Computed properties of Sr5Mg3Ge4 (P-43m)

This crystal was modelled from Mg2Ge (Fm-3m) by replacing 62.5% of the Mg by Sr in an ordered pattern.

Method
The geometry is from r2SCAN (VASP, 500 eV cutoff) under symmetry constraints. Single-point runs followed with the hybrid HSE06 (VASP).

Computing times, on virtual CPUs of a shared Intel Xeon server
Method | k-points | One run
r2SCAN (VASP) | 4×4×4 | 3.1 min on 2 CPUs
HSE06 (VASP) | 2×2×2 | 2.7 min on 6 CPUs
B3LYP (VASP) | 2×2×2 | 3.2 min on 6 CPUs
One run is the wall time to compute the 12-atom cell from scratch, at fixed geometry with those k-points, plus any analysis of its bands, orbitals and charges, which differs between methods.

The thermal expansion is from quasi-harmonic theory to first order, for the perfect crystal. Against 74 measured crystals, r2SCAN's mean coefficient was typically 10% off, and one time in ten 30% or more. PBEsol's was no worse, at 9% and 21%. The phonons were computed in supercells, with k-meshes of their own. The learned potential's expansion is only a rough guide: typically 10% off PBEsol's, and at times a third or more.

Structure
The crystal is cubic (P-43m). Its primitive cell in JSON:
{"lattice_angstrom": [[0.0, 0.0, 7.2], [7.2, 0.0, 0.0], [0.0, 7.2, 0.0]], "species": ["Mg", "Mg", "Mg", "Sr", "Sr", "Sr", "Sr", "Sr", "Ge", "Ge", "Ge", "Ge"], "fractional": [[0.25, 0.25, 0.25], [0.75, 0.25, 0.75], [0.75, 0.75, 0.25], [0.25, 0.75, 0.75], [0.75, 0.75, 0.75], [0.75, 0.25, 0.25], [0.25, 0.75, 0.25], [0.25, 0.25, 0.75], [0.9941, 0.0059, 0.0059], [0.9941, 0.4941, 0.4941], [0.5059, 0.0059, 0.4941], [0.5059, 0.4941, 0.0059]]}

Properties
Property | Method and value
Band gap (eV) | r2SCAN gives 0.88, HSE06 gives 1.04
Formation energy (eV/atom) | r2SCAN gives −0.486
Volume per atom (Å³) | r2SCAN gives 31.10
Mean linear thermal expansion coefficient at 300 K (10⁻⁶/K) | r2SCAN gives 17.4

In r2SCAN the gap is indirect; the valence edge is mainly Ge p; the conduction edge is mainly Ge s and Mg s. LDA in the program ABINIT disagrees on the band gap, giving 0.36 eV. The hybrid B3LYP in the program VASP disagrees on the band gap, giving 1.43 eV.

Stability
At 0 K, r2SCAN finds no imaginary vibration at the zone centre. Its r2SCAN energy of mixing from Mg2Ge and Sr2Ge in the Fm-3m structure is +49 meV/atom.